Relaxed structures: ScHfPtPd

One point defect at a time was put into ScHfPtPd: Sc vacancy; Hf vacancy; Sc-on-Hf antisite. The perfect cell has 32 atoms. Its lattice was held, and the atoms relaxed.

ScHfPtPd (F-43m), relaxed in PBEsol:
{"group": "F-43m", "cell": {"a": 6.549}, "sites": [["Hf", "4b", 0, 0, 0.5], ["Pd", "4d", 0.25, 0.25, 0.75], ["Pt", "4c", 0.25, 0.25, 0.25], ["Sc", "4a", 0, 0, 0]]}

A neutral Sc vacancy in ScHfPtPd (F-43m), 32-atom cell, relaxed in r2SCAN:
{"group": "F-43m", "cell": {"a": 13.198}, "sites": [["Hf", "4c", 0.25, 0.25, 0.25], ["Hf", "4d", 0.25, 0.25, 0.75], ["Hf", "24f", 0, 0, 0.2379], ["Pd", "16e", 0.1185, 0.1185, 0.6185], ["Pd", "16e", 0.1324, 0.1324, 0.1324], ["Pt", "16e", 0.1214, 0.1214, 0.3786], ["Pt", "16e", 0.133, 0.133, 0.867], ["Sc", "4b", 0, 0, 0.5], ["Sc", "24g", 0.0003, 0.25, 0.75]]}

A neutral Sc vacancy in ScHfPtPd (F-43m), 32-atom cell, relaxed in PBEsol:
{"group": "F-43m", "cell": {"a": 13.099}, "sites": [["Hf", "4c", 0.25, 0.25, 0.25], ["Hf", "4d", 0.25, 0.25, 0.75], ["Hf", "24f", 0, 0, 0.2382], ["Pd", "16e", 0.1189, 0.1189, 0.6189], ["Pd", "16e", 0.1317, 0.1317, 0.1317], ["Pt", "16e", 0.1213, 0.1213, 0.3787], ["Pt", "16e", 0.1324, 0.1324, 0.8676], ["Sc", "4b", 0, 0, 0.5], ["Sc", "24g", 0.0002, 0.25, 0.75]]}

A neutral Hf vacancy in ScHfPtPd (F-43m), 32-atom cell, relaxed in r2SCAN:
{"group": "F-43m", "cell": {"a": 13.198}, "sites": [["Hf", "4c", 0.25, 0.25, 0.25], ["Hf", "24f", 0, 0, 0.2495], ["Pd", "16e", 0.1125, 0.1125, 0.6125], ["Pd", "16e", 0.1307, 0.1307, 0.1307], ["Pt", "16e", 0.1129, 0.1129, 0.8871], ["Pt", "16e", 0.1286, 0.1286, 0.3714], ["Sc", "4a", 0, 0, 0], ["Sc", "4b", 0, 0, 0.5], ["Sc", "24g", 0.0191, 0.25, 0.75]]}

A neutral Hf vacancy in ScHfPtPd (F-43m), 32-atom cell, relaxed in PBEsol:
{"group": "F-43m", "cell": {"a": 13.099}, "sites": [["Hf", "4c", 0.25, 0.25, 0.25], ["Hf", "24f", 0, 0, 0.2496], ["Pd", "16e", 0.1133, 0.1133, 0.6133], ["Pd", "16e", 0.1304, 0.1304, 0.1304], ["Pt", "16e", 0.1135, 0.1135, 0.8865], ["Pt", "16e", 0.1285, 0.1285, 0.3715], ["Sc", "4a", 0, 0, 0], ["Sc", "4b", 0, 0, 0.5], ["Sc", "24g", 0.0183, 0.25, 0.75]]}

A neutral Sc-on-Hf antisite in ScHfPtPd (F-43m), 32-atom cell, relaxed in r2SCAN:
{"group": "F-43m", "cell": {"a": 13.198}, "sites": [["Hf", "4c", 0.25, 0.25, 0.25], ["Hf", "24f", 0, 0, 0.2498], ["Pd", "16e", 0.1211, 0.1211, 0.6211], ["Pd", "16e", 0.1281, 0.1281, 0.1281], ["Pt", "16e", 0.1198, 0.1198, 0.8802], ["Pt", "16e", 0.1266, 0.1266, 0.3734], ["Sc", "4a", 0, 0, 0], ["Sc", "4b", 0, 0, 0.5], ["Sc", "4d", 0.25, 0.25, 0.75], ["Sc", "24g", 0.0036, 0.25, 0.75]]}

A neutral Sc-on-Hf antisite in ScHfPtPd (F-43m), 32-atom cell, relaxed in PBEsol:
{"group": "F-43m", "cell": {"a": 13.099}, "sites": [["Hf", "4c", 0.25, 0.25, 0.25], ["Hf", "24f", 0, 0, 0.2502], ["Pd", "16e", 0.1226, 0.1226, 0.6226], ["Pd", "16e", 0.1267, 0.1267, 0.1267], ["Pt", "16e", 0.1209, 0.1209, 0.8791], ["Pt", "16e", 0.1266, 0.1266, 0.3734], ["Sc", "4a", 0, 0, 0], ["Sc", "4b", 0, 0, 0.5], ["Sc", "4d", 0.25, 0.25, 0.75], ["Sc", "24g", 0.003, 0.25, 0.75]]}
